Relaxed structures: Sn7Ge2Si5

In Sn7Ge2Si5, one Sn atom in 14 (site 6 of 7) was replaced by Ga, As or In. All runs used one cell of 28 atoms, in which the atoms and the lattice relaxed.

Sn7Ge2Si5 (Imm2), relaxed in r2SCAN:
{"group": "Imm2", "cell": {"a": 4.229, "b": 4.262, "c": 42.633}, "sites": [["Ge", "2b", 0, 0.5, 0.2029], ["Ge", "2b", 0, 0.5, 0.5007], ["Si", "2a", 0, 0, 0.0314], ["Si", "2a", 0, 0, 0.1726], ["Si", "2a", 0, 0, 0.4701], ["Si", "2b", 0, 0.5, 0.6433], ["Si", "2b", 0, 0.5, 0.9411], ["Sn", "2a", 0, 0, 0.3228], ["Sn", "2a", 0, 0, 0.6083], ["Sn", "2a", 0, 0, 0.7397], ["Sn", "2a", 0, 0, 0.9059], ["Sn", "2b", 0, 0.5, 0.0663], ["Sn", "2b", 0, 0.5, 0.364], ["Sn", "2b", 0, 0.5, 0.7811]]}

Sn7Ge2Si5 (started in Imm2), relaxed in PBEsol (doubtful: it relaxed to a cell whose proportions differ from the given one's by over 8%):
{"group": "C2", "cell": {"a": 5.987, "b": 42.425, "c": 4.214, "beta": 134.72}, "sites": [["Ge", "2b", 0, 0.4994, 0.5], ["Ge", "2b", 0, 0.7977, 0.5], ["Si", "2a", 0, 0.0295, 0], ["Si", "2a", 0, 0.3278, 0], ["Si", "2a", 0, 0.4687, 0], ["Si", "2b", 0, 0.0584, 0.5], ["Si", "2b", 0, 0.3567, 0.5], ["Sn", "2a", 0, 0.1771, 0], ["Sn", "2a", 0, 0.5935, 0], ["Sn", "2a", 0, 0.7607, 0], ["Sn", "2a", 0, 0.8917, 0], ["Sn", "2b", 0, 0.2191, 0.5], ["Sn", "2b", 0, 0.6358, 0.5], ["Sn", "2b", 0, 0.9339, 0.5]]}

Ga substituting for Sn (site 6 of 7) in Sn7Ge2Si5 (Imm2), 1 in 14, relaxed in r2SCAN:
28
Lattice="-4.2312 4.166 0 -4.2306 -4.1654 0 -2.1153 -2.0827 21.4314" pbc="T T T"
Si -6.346 0 1.309
Si -2.115 0 1.316
Sn -8.46 -0.004 2.808
Sn -4.233 0.004 2.808
Sn -4.231 -2.083 4.62
Sn -4.231 2.083 4.632
Si -6.341 -2.083 6.13
Si -2.121 -2.082 6.13
Si -6.346 0 7.394
Si -2.115 0 7.395
Ge -8.462 -0.019 8.697
Ge -4.231 0.02 8.697
Sn -4.231 -2.083 10.257
Sn -4.231 2.083 10.326
Sn -6.309 -2.083 12.083
Sn -2.153 -2.083 12.083
Sn -6.346 -4.165 13.909
Sn -6.346 0 13.909
Sn -8.462 -0.173 15.687
Sn -4.231 0.174 15.687
Sn -4.231 -2.083 17.376
Ga -8.462 -2.082 17.537
Si -6.406 -2.082 18.827
Si -6.287 2.083 18.827
Si -6.346 -4.165 20.098
Si -6.346 0 20.1
Ge -4.232 -4.162 21.415
Ge -4.23 -0.003 21.415

Ga substituting for Sn (site 6 of 7) in Sn7Ge2Si5 (Imm2), 1 in 14, relaxed in PBEsol (doubtful: it relaxed to a cell whose proportions differ from the given one's by over 8%):
28
Lattice="-4.2177 4.1515 0 -4.2177 -4.1515 0 -2.1088 -2.0757 21.3567" pbc="T T T"
Si -6.327 0 1.299
Si -2.109 0 1.304
Sn -8.434 -0.005 2.793
Sn -4.219 0.005 2.793
Sn -4.218 -2.076 4.602
Sn -4.218 2.076 4.619
Si -6.319 -2.076 6.108
Si -2.116 -2.076 6.108
Si -6.327 0 7.363
Si -2.109 0 7.363
Ge -8.436 -0.027 8.655
Ge -4.218 0.027 8.655
Sn -4.218 -2.076 10.205
Sn -4.218 2.076 10.296
Sn -6.279 -2.075 12.041
Sn -2.157 -2.077 12.041
Sn -6.327 -4.151 13.866
Sn -6.327 0 13.868
Sn -8.436 -0.19 15.647
Sn -4.217 0.19 15.647
Sn -4.218 -2.076 17.31
Ga -8.435 -2.076 17.502
Si -6.378 -2.075 18.768
Si -6.275 2.075 18.768
Si -6.327 -4.151 20.029
Si -6.327 0 20.031
Ge -4.219 -4.149 21.334
Ge -4.216 -0.002 21.334

As substituting for Sn (site 6 of 7) in Sn7Ge2Si5 (Imm2), 1 in 14, relaxed in r2SCAN:
28
Lattice="-4.257 4.2362 0 -4.2565 -4.2357 0 -2.1282 -2.1179 21.0396" pbc="T T T"
Si -6.385 0 1.219
Si -2.128 0 1.276
Sn -8.498 -0.005 2.736
Sn -4.272 0.005 2.736
Sn -4.257 -2.118 4.516
Sn -4.257 2.118 4.531
Si -6.379 -2.121 6.021
Si -2.135 -2.114 6.021
Si -6.385 0 7.253
Si -2.128 0 7.258
Ge -8.513 -0.021 8.543
Ge -4.258 0.022 8.543
Sn -4.257 -2.118 10.07
Sn -4.257 2.118 10.148
Sn -6.341 -2.118 11.882
Sn -2.173 -2.117 11.882
Sn -6.385 -4.236 13.657
Sn -6.385 0 13.655
Sn -8.513 -0.065 15.425
Sn -4.257 0.066 15.425
As -8.513 -2.118 17.148
Sn -4.257 -2.118 17.132
Si -6.448 -2.117 18.541
Si -6.322 2.118 18.541
Si -6.385 -4.236 19.714
Si -6.385 0 19.716
Ge -4.258 -4.199 21.003
Ge -4.256 -0.037 21.003

As substituting for Sn (site 6 of 7) in Sn7Ge2Si5 (Imm2), 1 in 14, relaxed in PBEsol (doubtful: it relaxed to a cell whose proportions differ from the given one's by over 8%):
28
Lattice="-4.2488 4.23 0 -4.248 -4.2293 0 -2.124 -2.1147 20.897" pbc="T T T"
Si -6.373 0.001 1.189
Si -2.124 0 1.27
Sn -8.474 -0.004 2.709
Sn -4.271 0.005 2.709
Sn -4.248 -2.114 4.482
Sn -4.249 2.115 4.5
Si -6.364 -2.12 5.981
Si -2.132 -2.109 5.981
Si -6.373 0.001 7.193
Si -2.124 0 7.201
Ge -8.495 -0.03 8.47
Ge -4.25 0.031 8.47
Sn -4.248 -2.115 9.978
Sn -4.249 2.115 10.084
Sn -6.316 -2.116 11.8
Sn -2.18 -2.113 11.8
Sn -6.372 -4.229 13.571
Sn -6.373 0.001 13.568
Sn -8.496 -0.065 15.335
Sn -4.249 0.066 15.335
As -8.497 -2.114 17.045
Sn -4.248 -2.115 17.04
Si -6.444 -2.114 18.432
Si -6.301 2.115 18.432
Si -6.372 -4.229 19.583
Si -6.373 0.001 19.586
Ge -4.25 -4.184 20.856
Ge -4.247 -0.045 20.856

In substituting for Sn (site 6 of 7) in Sn7Ge2Si5 (Imm2), 1 in 14, relaxed in r2SCAN:
28
Lattice="-4.2646 4.1709 0 -4.2629 -4.1692 0 -2.1314 -2.0846 21.5732" pbc="T T T"
Ge -6.395 -2.067 0.048
Ge -6.396 2.069 0.048
Si -6.396 0.001 1.391
Si -2.132 0 1.362
Sn -4.27 -4.169 2.862
Sn -4.256 0.001 2.862
Sn -4.263 -2.084 4.677
Sn -4.264 2.086 4.677
Si -6.395 -2.082 6.169
Si -6.396 2.084 6.169
Si -6.396 0.001 7.434
Si -2.132 0 7.431
Ge -8.528 0 8.725
Ge -4.263 0.002 8.725
Sn -4.263 -2.084 10.317
Sn -4.264 2.086 10.321
Sn -6.393 -2.085 12.092
Sn -2.134 -2.083 12.092
Sn -6.395 -4.169 13.917
Sn -6.396 0.001 13.914
Sn -8.526 -0.063 15.672
Sn -4.265 0.065 15.672
Sn -4.263 -2.084 17.526
In -8.527 -2.083 17.628
Si -6.381 -2.084 19.048
Si -2.146 -2.084 19.048
Si -6.395 -4.169 20.313
Si -6.396 0.001 20.313

In substituting for Sn (site 6 of 7) in Sn7Ge2Si5 (Imm2), 1 in 14, relaxed in PBEsol (doubtful: it relaxed to a cell whose proportions differ from the given one's by over 8%):
28
Lattice="-4.2527 4.1553 0 -4.2509 -4.1535 0 -2.1255 -2.0767 21.4891" pbc="T T T"
Ge -6.377 -2.056 0.043
Ge -6.378 2.059 0.043
Si -2.126 0 1.347
Si -6.378 0.001 1.384
Sn -4.261 -4.154 2.844
Sn -4.242 0.001 2.844
Sn -4.251 -2.076 4.66
Sn -4.252 2.078 4.661
Si -6.377 -2.073 6.145
Si -6.379 2.076 6.145
Si -6.378 0.001 7.4
Si -2.126 0 7.396
Ge -8.504 -0.002 8.677
Ge -4.251 0.005 8.677
Sn -4.251 -2.076 10.266
Sn -4.252 2.078 10.278
Sn -6.371 -2.077 12.043
Sn -2.132 -2.075 12.043
Sn -6.377 -4.153 13.869
Sn -6.378 0.001 13.865
Sn -8.502 -0.078 15.625
Sn -4.254 0.081 15.625
Sn -4.251 -2.076 17.456
In -8.503 -2.075 17.585
Si -6.356 -2.076 18.982
Si -2.146 -2.076 18.982
Si -6.377 -4.153 20.237
Si -6.378 0.001 20.237
